Relaxed structures: UIr2Si2

In UIr2Si2, every Ir atom was replaced by Co, Ni or Rh. Each began in the structure of UIr2Si2, and the atoms and the lattice relaxed within its symmetry.

UIr2Si2 (P4/nmm), spin-polarized, not the ground state, relaxed in LDA (VASP):
{"group": "P4/nmm", "origin": 2, "cell": {"a": 4.043, "c": 9.782}, "sites": [["Ir", "2a", 0.25, 0.75, 0], ["Ir", "2c", 0.25, 0.25, 0.6295], ["Si", "2b", 0.25, 0.75, 0.5], ["Si", "2c", 0.25, 0.25, 0.8668], ["U", "2c", 0.25, 0.25, 0.2544]]}

UNi2Si2 (P4/nmm), spin-polarized, relaxed in r2SCAN (VASP) (doubtful):
{"group": "P4/nmm", "origin": 2, "cell": {"a": 3.943, "c": 9.484}, "sites": [["Ni", "2a", 0.25, 0.75, 0], ["Ni", "2c", 0.25, 0.25, 0.6262], ["Si", "2b", 0.25, 0.75, 0.5], ["Si", "2c", 0.25, 0.25, 0.8712], ["U", "2c", 0.25, 0.25, 0.2508]]}

URh2Si2 (P4/nmm), spin-polarized, relaxed in LDA (VASP):
{"group": "P4/nmm", "origin": 2, "cell": {"a": 4.015, "c": 9.728}, "sites": [["Rh", "2a", 0.25, 0.75, 0], ["Rh", "2c", 0.25, 0.25, 0.6286], ["Si", "2b", 0.25, 0.75, 0.5], ["Si", "2c", 0.25, 0.25, 0.8669], ["U", "2c", 0.25, 0.25, 0.2543]]}

URh2Si2 (P4/nmm), spin-polarized, relaxed in r2SCAN (VASP) (doubtful):
{"group": "P4/nmm", "origin": 2, "cell": {"a": 4.097, "c": 9.884}, "sites": [["Rh", "2a", 0.25, 0.75, 0], ["Rh", "2c", 0.25, 0.25, 0.6299], ["Si", "2b", 0.25, 0.75, 0.5], ["Si", "2c", 0.25, 0.25, 0.8716], ["U", "2c", 0.25, 0.25, 0.2596]]}
